Relaxed structures: CdPbO2

In CdPbO2, every Pb atom was replaced by Cr, Cu or Zn. Each began in the structure of CdPbO2, and the atoms and the lattice relaxed within its symmetry.

CdCuO2 (P21/m), relaxed in PBEsol (GPAW) (doubtful):
{"group": "P2_1/m", "cell": {"a": 3.616, "b": 3.976, "c": 7.094, "beta": 90.78}, "sites": [["Cd", "2e", 0.3392, 0.75, 0.3339], ["Cu", "2e", 0.1373, 0.75, 0.8761], ["O", "2e", 0.109, 0.25, 0.8859], ["O", "2e", 0.3895, 0.75, 0.6472]]}
